Relaxed structures: Sb

Shear strain was applied to pure Sb between [11-20] and [0001]. The strain is the decrease of the right angle between them, in hundredths of a radian. Only the atoms relaxed in the strained cells.

Sb (R-3m), relaxed in BEEF-vdW (VASP):
{"group": "R-3m", "cell": {"a": 4.387, "c": 12.083}, "sites": [["Sb", "6c", 0, 0, 0.2702]]}

Sb (R-3m), relaxed in HSE06+D3(BJ) (VASP):
{"group": "R-3m", "cell": {"a": 4.261, "c": 10.86}, "sites": [["Sb", "6c", 0, 0, 0.2647]]}

Sb (R-3m), relaxed in optB88-vdW (SIESTA):
{"group": "R-3m", "cell": {"a": 4.416, "c": 11.771}, "sites": [["Sb", "6c", 0, 0, 0.2682]]}

Sb (R-3m), +1.5% shear strain between [11-20] and [0001], relaxed in r2SCAN+D3(BJ) (VASP):
{"group": "P-1", "cell": {"a": 4.331, "b": 4.331, "c": 4.481, "alpha": 89.64, "beta": 61.51, "gamma": 60.0}, "sites": [["Sb", "2i", 0.4636, 0.2701, 0.7995]]}

Sb (R-3m), +1.5% shear strain between [11-20] and [0001], relaxed in rev-vdW-DF2 (VASP):
{"group": "P-1", "cell": {"a": 4.37, "b": 4.37, "c": 4.509, "alpha": 89.64, "beta": 61.43, "gamma": 60.0}, "sites": [["Sb", "2i", 0.4646, 0.2697, 0.7975]]}

Sb (R-3m), +1.5% shear strain between [11-20] and [0001], relaxed in BEEF-vdW (VASP):
{"group": "P-1", "cell": {"a": 4.387, "b": 4.387, "c": 4.73, "alpha": 62.78, "beta": 89.63, "gamma": 60.0}, "sites": [["Sb", "2i", 0.2731, 0.4568, 0.8105]]}

Sb (R-3m), +1.5% shear strain between [11-20] and [0001], relaxed in HSE06+D3(BJ) (VASP):
{"group": "P-1", "cell": {"a": 4.26, "b": 4.26, "c": 4.351, "alpha": 61.1, "beta": 89.64, "gamma": 60.0}, "sites": [["Sb", "2i", 0.2678, 0.468, 0.7942]]}

Sb (R-3m), +1.5% shear strain between [11-20] and [0001], relaxed in optB88-vdW (SIESTA):
{"group": "P-1", "cell": {"a": 4.414, "b": 4.414, "c": 4.655, "alpha": 89.64, "beta": 62.11, "gamma": 60.0}, "sites": [["Sb", "2i", 0.4607, 0.2711, 0.8048]]}

Sb (R-3m), +3% shear strain between [11-20] and [0001], relaxed in r2SCAN+D3(BJ) (VASP):
{"group": "P-1", "cell": {"a": 4.331, "b": 4.331, "c": 4.454, "alpha": 89.28, "beta": 61.73, "gamma": 60.01}, "sites": [["Sb", "2i", 0.46, 0.2739, 0.7995]]}

Sb (R-3m), +3% shear strain between [11-20] and [0001], relaxed in rev-vdW-DF2 (VASP):
{"group": "P-1", "cell": {"a": 4.37, "b": 4.37, "c": 4.482, "alpha": 89.28, "beta": 61.65, "gamma": 60.01}, "sites": [["Sb", "2i", 0.4614, 0.2729, 0.7974]]}

Sb (R-3m), +3% shear strain between [11-20] and [0001], relaxed in BEEF-vdW (VASP):
{"group": "P-1", "cell": {"a": 4.387, "b": 4.387, "c": 4.702, "alpha": 89.27, "beta": 63.02, "gamma": 60.01}, "sites": [["Sb", "2i", 0.4539, 0.276, 0.8104]]}

Sb (R-3m), +3% shear strain between [11-20] and [0001], relaxed in HSE06+D3(BJ) (VASP):
{"group": "P-1", "cell": {"a": 4.26, "b": 4.26, "c": 4.325, "alpha": 61.32, "beta": 89.28, "gamma": 60.01}, "sites": [["Sb", "2i", 0.27, 0.4657, 0.7946]]}

Sb (R-3m), +3% shear strain between [11-20] and [0001], relaxed in optB88-vdW (SIESTA):
{"group": "P-1", "cell": {"a": 4.414, "b": 4.414, "c": 4.628, "alpha": 89.27, "beta": 62.34, "gamma": 60.01}, "sites": [["Sb", "2i", 0.4572, 0.2746, 0.8048]]}

Sb (R-3m), +4.5% shear strain between [11-20] and [0001], relaxed in r2SCAN+D3(BJ) (VASP):
{"group": "P-1", "cell": {"a": 4.332, "b": 4.332, "c": 4.427, "alpha": 88.91, "beta": 61.95, "gamma": 60.01}, "sites": [["Sb", "2i", 0.4568, 0.277, 0.7995]]}

Sb (R-3m), +4.5% shear strain between [11-20] and [0001], relaxed in rev-vdW-DF2 (VASP):
{"group": "P-1", "cell": {"a": 4.37, "b": 4.37, "c": 4.455, "alpha": 88.92, "beta": 61.87, "gamma": 60.01}, "sites": [["Sb", "2i", 0.4583, 0.2759, 0.7974]]}

Sb (R-3m), +4.5% shear strain between [11-20] and [0001], relaxed in BEEF-vdW (VASP):
{"group": "P-1", "cell": {"a": 4.387, "b": 4.387, "c": 4.674, "alpha": 63.26, "beta": 88.89, "gamma": 60.01}, "sites": [["Sb", "2i", 0.2794, 0.4509, 0.8104]]}

Sb (R-3m), +4.5% shear strain between [11-20] and [0001], relaxed in HSE06+D3(BJ) (VASP):
{"group": "P-1", "cell": {"a": 4.26, "b": 4.26, "c": 4.299, "alpha": 88.92, "beta": 61.54, "gamma": 60.01}, "sites": [["Sb", "2i", 0.4624, 0.2736, 0.7936]]}

Sb (R-3m), +4.5% shear strain between [11-20] and [0001], relaxed in optB88-vdW (SIESTA):
{"group": "P-1", "cell": {"a": 4.414, "b": 4.414, "c": 4.6, "alpha": 88.91, "beta": 62.57, "gamma": 60.01}, "sites": [["Sb", "2i", 0.4544, 0.2773, 0.8048]]}
